LaAg2SbO2Se2 (P4mm)

This crystal was built from LaAg2BiO2Se2 (P4mm) by replacing Bi by Sb.

r2SCAN: meta-GGA DFT (our DFT code), gave the structure
HSE06: hybrid DFT (VASP), at the r2SCAN geometry
PBEsol: plane-wave DFT (our DFT code), relaxed for itself
SevenNet-0: machine-learned potential, relaxed for itself

Computing times, on virtual CPUs of a shared AMD EPYC server
Method | k-points | One run
r2SCAN (our DFT code) | 7×7×3 | 36 s on 1 CPU
r2SCAN (VASP) | 7×7×3 | not given
PBEsol (our DFT code) | 7×7×3 | 27 s on 1 CPU
LAK (VASP) | 7×7×3 | not given
HSE06 (VASP) | 4×4×2 | not given
PBE0 (VASP) | 4×4×2 | not given
SevenNet-0 | n/a | under 1 s on 1 CPU
One run is the wall time to compute the 8-atom cell from scratch, at fixed geometry with those k-points, plus any analysis of its bands, orbitals and charges, which differs between methods.

A machine-learned potential finds that this structure, once disturbed, distorts and gains at least 37 meV per atom. Spin-orbit coupling is left out of the properties listed below, though the crystal holds Sb.

Method | Band gap (eV) | Formation energy (eV/atom) | Volume per atom (Å³) | Highest TO phonon at Γ (cm⁻¹)
r2SCAN | 0.27 | −1.390 | 19.15 | n/a
HSE06 | 0.60 | n/a | n/a | n/a
PBEsol | 0.12 | −1.292 | 18.40 | 411
SevenNet-0 | n/a | −1.292 | 19.87 | 400

PBE0 typically makes a semiconductor's gap 0.5 eV too wide. The hybrid PBE0 in the program VASP disagrees on the band gap, giving 1.26 eV. Local-orbital vdW-DF2 in the program SIESTA disagrees on the volume per atom, giving 21.96 Å³.

At 0 K, PBEsol finds it unstable, with imaginary vibration at the zone centre (down to 96i cm⁻¹).

The crystal is tetragonal (P4mm). Its primitive cell in POSCAR format:
LaAg2SbO2Se2
1.0
4.0131 0 0
0 4.0131 0
0 0 9.5143
O Se Ag La Sb
2 2 2 1 1
Direct
0.5 0 0.5088
0 0.5 0.5088
0 0 0.805
0.5 0.5 0.2076
0.5 0 0.996
0 0.5 0.996
0 0 0.3666
0.5 0.5 0.6183

La has 4 O at 2.42 Å; Sb has 4 O at 2.26 Å.